Relaxed structures: Ba2TiTaO6

In Ba2TiTaO6, one Ta atom in 4 was replaced by Mo, Hf or W. All runs used one cell of 40 atoms, in which the atoms and the lattice relaxed.

Ba2TiTaO6 (Fm-3m), relaxed in r2SCAN+rVV10:
{"group": "Fm-3m", "cell": {"a": 8.076}, "sites": [["Ba", "8c", 0.25, 0.25, 0.25], ["O", "24e", 0, 0, 0.2506], ["Ta", "4b", 0, 0, 0.5], ["Ti", "4a", 0, 0, 0]]}

Ba2TiTaO6 (Fm-3m), relaxed in HSE06:
{"group": "Fm-3m", "cell": {"a": 8.072}, "sites": [["Ba", "8c", 0.25, 0.25, 0.25], ["O", "24e", 0, 0, 0.2504], ["Ta", "4b", 0, 0, 0.5], ["Ti", "4a", 0, 0, 0]]}

Mo substituting for Ta in Ba2TiTaO6 (Fm-3m), 1 in 4, spin-polarized, relaxed in r2SCAN:
{"group": "Pm-3m", "cell": {"a": 8.101}, "sites": [["Ba", "8g", 0.2526, 0.2526, 0.2526], ["Mo", "1b", 0.5, 0.5, 0.5], ["O", "6e", 0, 0, 0.2509], ["O", "6f", 0.241, 0.5, 0.5], ["O", "12h", 0, 0.2473, 0.5], ["Ta", "3d", 0, 0, 0.5], ["Ti", "1a", 0, 0, 0], ["Ti", "3c", 0, 0.5, 0.5]]}

Mo substituting for Ta in Ba2TiTaO6 (Fm-3m), 1 in 4, spin-polarized, relaxed in r2SCAN+rVV10:
{"group": "Pm-3m", "cell": {"a": 8.076}, "sites": [["Ba", "8g", 0.2526, 0.2526, 0.2526], ["Mo", "1b", 0.5, 0.5, 0.5], ["O", "6e", 0, 0, 0.2507], ["O", "6f", 0.2413, 0.5, 0.5], ["O", "12h", 0, 0.2477, 0.5], ["Ta", "3d", 0, 0, 0.5], ["Ti", "1a", 0, 0, 0], ["Ti", "3c", 0, 0.5, 0.5]]}

Mo substituting for Ta in Ba2TiTaO6 (Fm-3m), 1 in 4, spin-polarized, relaxed in HSE06:
{"group": "Pm-3m", "cell": {"a": 8.088}, "sites": [["Ba", "8g", 0.2535, 0.2535, 0.2535], ["Mo", "1b", 0.5, 0.5, 0.5], ["O", "6e", 0, 0, 0.2481], ["O", "6f", 0.2394, 0.5, 0.5], ["O", "12h", 0, 0.2452, 0.5], ["Ta", "3d", 0, 0, 0.5], ["Ti", "1a", 0, 0, 0], ["Ti", "3c", 0, 0.5, 0.5]]}

Hf substituting for Ta in Ba2TiTaO6 (Fm-3m), 1 in 4, relaxed in r2SCAN:
{"group": "Pm-3m", "cell": {"a": 8.119}, "sites": [["Ba", "8g", 0.2495, 0.2495, 0.2495], ["Hf", "1b", 0.5, 0.5, 0.5], ["O", "6e", 0, 0, 0.2507], ["O", "6f", 0.2428, 0.5, 0.5], ["O", "12h", 0, 0.248, 0.5], ["Ta", "3d", 0, 0, 0.5], ["Ti", "1a", 0, 0, 0], ["Ti", "3c", 0, 0.5, 0.5]]}

Hf substituting for Ta in Ba2TiTaO6 (Fm-3m), 1 in 4, relaxed in PBEsol:
{"group": "Pm-3m", "cell": {"a": 8.071}, "sites": [["Ba", "8g", 0.2497, 0.2497, 0.2497], ["Hf", "1b", 0.5, 0.5, 0.5], ["O", "6e", 0, 0, 0.25], ["O", "6f", 0.2426, 0.5, 0.5], ["O", "12h", 0, 0.2489, 0.5], ["Ta", "3d", 0, 0, 0.5], ["Ti", "1a", 0, 0, 0], ["Ti", "3c", 0, 0.5, 0.5]]}

Hf substituting for Ta in Ba2TiTaO6 (Fm-3m), 1 in 4, relaxed in r2SCAN+rVV10:
{"group": "Pm-3m", "cell": {"a": 8.095}, "sites": [["Ba", "8g", 0.2496, 0.2496, 0.2496], ["Hf", "1b", 0.5, 0.5, 0.5], ["O", "6e", 0, 0, 0.2505], ["O", "6f", 0.2428, 0.5, 0.5], ["O", "12h", 0, 0.2483, 0.5], ["Ta", "3d", 0, 0, 0.5], ["Ti", "1a", 0, 0, 0], ["Ti", "3c", 0, 0.5, 0.5]]}

Hf substituting for Ta in Ba2TiTaO6 (Fm-3m), 1 in 4, relaxed in HSE06:
{"group": "Pm-3m", "cell": {"a": 8.095}, "sites": [["Ba", "8g", 0.2487, 0.2487, 0.2487], ["Hf", "1b", 0.5, 0.5, 0.5], ["O", "6e", 0, 0, 0.2497], ["O", "6f", 0.2421, 0.5, 0.5], ["O", "12h", 0, 0.2479, 0.5], ["Ta", "3d", 0, 0, 0.5], ["Ti", "1a", 0, 0, 0], ["Ti", "3c", 0, 0.5, 0.5]]}

W substituting for Ta in Ba2TiTaO6 (Fm-3m), 1 in 4, relaxed in r2SCAN:
{"group": "Pm-3m", "cell": {"a": 8.086}, "sites": [["Ba", "8g", 0.2512, 0.2512, 0.2512], ["O", "6e", 0, 0, 0.2508], ["O", "6f", 0.252, 0.5, 0.5], ["O", "12h", 0, 0.249, 0.5], ["Ta", "3d", 0, 0, 0.5], ["Ti", "1a", 0, 0, 0], ["Ti", "3c", 0, 0.5, 0.5], ["W", "1b", 0.5, 0.5, 0.5]]}

W substituting for Ta in Ba2TiTaO6 (Fm-3m), 1 in 4, relaxed in PBEsol:
{"group": "Pm-3m", "cell": {"a": 8.036}, "sites": [["Ba", "8g", 0.251, 0.251, 0.251], ["O", "6e", 0, 0, 0.2499], ["O", "6f", 0.2517, 0.5, 0.5], ["O", "12h", 0, 0.2499, 0.5], ["Ta", "3d", 0, 0, 0.5], ["Ti", "1a", 0, 0, 0], ["Ti", "3c", 0, 0.5, 0.5], ["W", "1b", 0.5, 0.5, 0.5]]}

W substituting for Ta in Ba2TiTaO6 (Fm-3m), 1 in 4, relaxed in r2SCAN+rVV10:
{"group": "Pm-3m", "cell": {"a": 8.062}, "sites": [["Ba", "8g", 0.2511, 0.2511, 0.2511], ["O", "6e", 0, 0, 0.2505], ["O", "6f", 0.2517, 0.5, 0.5], ["O", "12h", 0, 0.2492, 0.5], ["Ta", "3d", 0, 0, 0.5], ["Ti", "1a", 0, 0, 0], ["Ti", "3c", 0, 0.5, 0.5], ["W", "1b", 0.5, 0.5, 0.5]]}

W substituting for Ta in Ba2TiTaO6 (Fm-3m), 1 in 4, relaxed in HSE06:
{"group": "Pm-3m", "cell": {"a": 8.056}, "sites": [["Ba", "8g", 0.2516, 0.2516, 0.2516], ["O", "6e", 0, 0, 0.2503], ["O", "6f", 0.2508, 0.5, 0.5], ["O", "12h", 0, 0.2492, 0.5], ["Ta", "3d", 0, 0, 0.5], ["Ti", "1a", 0, 0, 0], ["Ti", "3c", 0, 0.5, 0.5], ["W", "1b", 0.5, 0.5, 0.5]]}
